Orthorhombic Ba2Al2O5 from first principles

Ba2Al2O5 was modelled from Sr2B2O5 (Immm) by replacing B by Al, then replacing Sr by Ba.

HSE06: hybrid DFT (VASP), gave the structure
G0W0@PBEsol: many-body GW (VASP), at the HSE06 geometry
r2SCAN: meta-GGA DFT (VASP), relaxed for itself
MACE-MPA-0: machine-learned potential, relaxed for itself

Computing times, on virtual CPUs of a shared Intel Xeon server
Method | k-points | One run
HSE06 (VASP) | 4×4×4 | 10 min on 16 CPUs
r2SCAN (VASP) | 7×7×7 | 6.1 min on 2 CPUs
r2SCAN+rVV10 (VASP) | 7×7×7 | 9.9 min on 2 CPUs
mTASK (VASP) | 7×7×7 | 4.2 min on 2 CPUs
G0W0@PBEsol (VASP) | 4×4×4 | 47 min on 16 CPUs
evGW0@r2SCAN (VASP) | 3×3×3 | 43 min on 16 CPUs
G0W0+BSE (VASP) | 6×6×6 | 45 min on 16 CPUs
MACE-MPA-0 | n/a | under 1 s on 1 CPU
One run is the wall time to compute the 9-atom cell from scratch, at fixed geometry with those k-points, plus any analysis of its bands, orbitals and charges, which differs between methods. Semilocal runs correct the energies, forces and stresses of HSE06 (VASP) for a coarse k-mesh, and a single run's time leaves them out. The time of a method with +BSE in its name includes its semilocal bands and screening, but not the run whose gap it borrows.

A machine-learned potential finds that this structure, once disturbed, distorts and gains at least 89 meV per atom. The G0W0@PBEsol gap is rough, as its basis and k-mesh aren't fully converged. The HSE06 k-mesh is coarse, which can put its gap about 0.1 eV off.

The crystal is orthorhombic (Immm). Its primitive cell in extended XYZ format, in Å:
9
Lattice="-4.0073 0 0 0 6.2838 0 2.0037 -3.1419 -8.036" pbc="T T T"
Al -2.004 3.142 -6.35
Al 0 0 -1.686
O 0 0 0
O -2.004 -1.72 -5.43
O 0 4.862 -2.606
O -2.004 1.72 -5.43
O 0 1.422 -2.606
Ba -2.004 3.142 -3.025
Ba 0 0 -5.011

Property | HSE06 | G0W0@PBEsol | r2SCAN | MACE-MPA-0
Band gap (eV) | 3.86 | 4.31 | 2.86 | n/a
Formation energy (eV/atom) | −2.776 | n/a | −2.910 | −2.785
Volume per atom (Å³) | 22.48 | n/a | 22.47 | 23.29
Harmonic-mean electron mass (m_e) | n/a | n/a | 0.520 | n/a

In HSE06 the gap is direct; the valence edge is mainly O p; the conduction edge is mainly O s and O p. The self-consistent evGW0@r2SCAN in the program VASP gives a band gap of 4.81 eV. The force field rigid-ion Morse has no result, as it relaxes the crystal to another structure. Excitons were added by the Bethe-Salpeter equation (G0W0+BSE, in VASP), on r2SCAN bands moved rigidly to the gap of G0W0@PBEsol. In tests, such excitons' binding energies lay 10 to 90% above those of published calculations. The ions are held still. In a polar crystal their screening weakens the real binding, at times severalfold if it is well under 1 eV. The equation's k-mesh and limited bands can put its refractive index 5% off, or 10% near the absorption edge. Too narrow a borrowed gap puts the excitons too low by as much, and an index too high. In G0W0+BSE, the lowest direct exciton's binding energy is 0.99 eV and the mean refractive index at 589 nm is 1.68. The binding energy counts from the smallest direct gap, and that exciton is dark or weak.

At 0 K, MACE-MPA-0 finds it unstable, with imaginary vibration at the zone centre (down to 47i cm⁻¹).